RuFeAl2 (Fm-3m)

The starting structure is a calculated one from the Alexandria database (agm002135832).

How was it computed?
VASP relaxed the cell in PBEsol, with PBE PAW potentials (Al, Fe, Ru_pv), a 450 eV cutoff, Gaussian smearing of 0.1 eV. That geometry also served for r2SCAN (VASP). A copy was also relaxed with the machine-learned potential PET-OMat-S.

Computing times, on virtual CPUs of a shared AMD EPYC server
Method | k-points | One run
PBEsol (VASP) | 12×12×12 | not given
r2SCAN (VASP) | 12×12×12 | not given
MS-PBEl (VASP) | 12×12×12 | not given
PET-OMat-S | n/a | under 1 s on 1 CPU
PBEsol+DMFT (w2dynamics) | 10×10×10 | 8.7 min on 8 CPUs
One run is the wall time to compute the 4-atom cell from scratch, at fixed geometry with those k-points, plus any analysis of its bands, orbitals and charges, which differs between methods. DMFT's k-points and times are for primitive cells, which can have fewer atoms, and one run covers its bands and all the iterations of its loop.

The Fermi velocity is from interpolated bands, which at times puts it 10 to 20% too low. The density of states is a broadened average over interpolated bands, and can be 20% or more from the value at the Fermi level itself. Bulk RuFeAl2 was computed with parallel spins. At its relaxed geometry under PBEsol, the lower of two antiparallel starts ends within 15 meV per magnetic atom, so the true order is left open.

Where are the atoms?
The crystal is cubic (Fm-3m). Its primitive cell in extended XYZ format, in Å:
4
Lattice="0 2.9225 2.9225 2.9225 0 2.9225 2.9225 2.9225 0" pbc="T T T"
Al 1.461 1.461 1.461
Al 4.384 4.384 4.384
Fe 0 0 0
Ru 2.923 2.923 2.923

What is known of its stability?
At 0 K, PBEsol finds no imaginary vibration at the zone centre.

What does the calculation predict?
Property | PBEsol | PET-OMat-S | r2SCAN
Formation energy (eV/atom) | −0.487 | −0.474 | n/a
Spin moment per atom (μB) | 0.29 | n/a | 0.36
Volume per atom (Å³) | 12.48 | 12.86 | n/a
Bulk modulus (GPa) | 198 | 186 | n/a
Density of states at E_F (states/eV per atom) | 1.04 | n/a | 1.08
Shear modulus (GPa) | 101 | 72 | n/a
Debye temperature from elasticity (K) | 543 | 462 | n/a
Highest phonon at Γ (cm⁻¹) | 344 | 325 | n/a
Mean Fermi velocity (10⁵ m/s) | 3.5 | n/a | 2.9

It has no band gap in PBEsol, and the states at the Fermi level are mainly Fe d and Ru d. Dynamical mean-field theory (PBEsol+DMFT in w2dynamics; U = 6.6 eV and J = 0.82 eV on Fe d; U = 4.7 eV and J = 0.62 eV on Ru d) describes the paramagnet at 600 K. Such results depend on U and J. The paramagnet is a Fermi liquid. It has a mass enhancement of 1.8 and unscreened d moments of up to 0.9 μB.